Relaxed structures: Al4SnO8

Biaxial strain was applied to Al4SnO8 in the (001) plane. Positive strain is tensile. Indices refer to the conventional cell of the ordered crystal (C2/m). The atoms and the rest of the lattice relaxed, so that the only stress is the imposed one.

Al4SnO8 (C2/m), -1.5% biaxial strain in the (001) plane, relaxed in PBEsol:
{"group": "C2/m", "cell": {"a": 11.495, "b": 2.963, "c": 9.43, "beta": 122.61}, "sites": [["Al", "4i", 0.0356, 0.5, 0.7071], ["Al", "4i", 0.2368, 0, 0.6279], ["O", "4i", 0.0717, 0.5, 0.9155], ["O", "4i", 0.1023, 0, 0.6801], ["O", "4i", 0.1441, 0.5, 0.4598], ["O", "4i", 0.1726, 0, 0.2355], ["Sn", "2a", 0, 0, 0]]}

Al4SnO8 (C2/m), -0.75% biaxial strain in the (001) plane, relaxed in PBEsol:
{"group": "C2/m", "cell": {"a": 11.583, "b": 2.986, "c": 9.403, "beta": 122.79}, "sites": [["Al", "4i", 0.0358, 0.5, 0.7058], ["Al", "4i", 0.2369, 0, 0.6287], ["O", "4i", 0.0692, 0.5, 0.9137], ["O", "4i", 0.1016, 0, 0.6791], ["O", "4i", 0.1443, 0.5, 0.459], ["O", "4i", 0.1745, 0, 0.2345], ["Sn", "2a", 0, 0, 0]]}

Al4SnO8 (C2/m), +0.75% biaxial strain in the (001) plane, relaxed in PBEsol:
{"group": "C2/m", "cell": {"a": 11.758, "b": 3.031, "c": 9.357, "beta": 123.18}, "sites": [["Al", "4i", 0.0359, 0.5, 0.704], ["Al", "4i", 0.2371, 0, 0.6301], ["O", "4i", 0.0649, 0.5, 0.911], ["O", "4i", 0.1006, 0, 0.6783], ["O", "4i", 0.1446, 0.5, 0.4578], ["O", "4i", 0.1772, 0, 0.233], ["Sn", "2a", 0, 0, 0]]}

Al4SnO8 (C2/m), +1.5% biaxial strain in the (001) plane, relaxed in PBEsol:
{"group": "C2/m", "cell": {"a": 11.846, "b": 3.053, "c": 9.338, "beta": 123.38}, "sites": [["Al", "4i", 0.0359, 0.5, 0.7034], ["Al", "4i", 0.2371, 0, 0.6307], ["O", "4i", 0.0631, 0.5, 0.91], ["O", "4i", 0.1003, 0, 0.6783], ["O", "4i", 0.1447, 0.5, 0.4573], ["O", "4i", 0.1783, 0, 0.2325], ["Sn", "2a", 0, 0, 0]]}

Al4SnO8 (C2/m), +1.5% biaxial strain in the (001) plane, other dimensions held, relaxed in PBEsol:
{"group": "C2/m", "cell": {"a": 11.845, "b": 3.053, "c": 9.421, "beta": 123.37}, "sites": [["Al", "4i", 0.0355, 0.5, 0.7038], ["Al", "4i", 0.237, 0, 0.6304], ["O", "4i", 0.0625, 0.5, 0.9094], ["O", "4i", 0.1002, 0, 0.6786], ["O", "4i", 0.1448, 0.5, 0.4577], ["O", "4i", 0.1778, 0, 0.2329], ["Sn", "2a", 0, 0, 0]]}
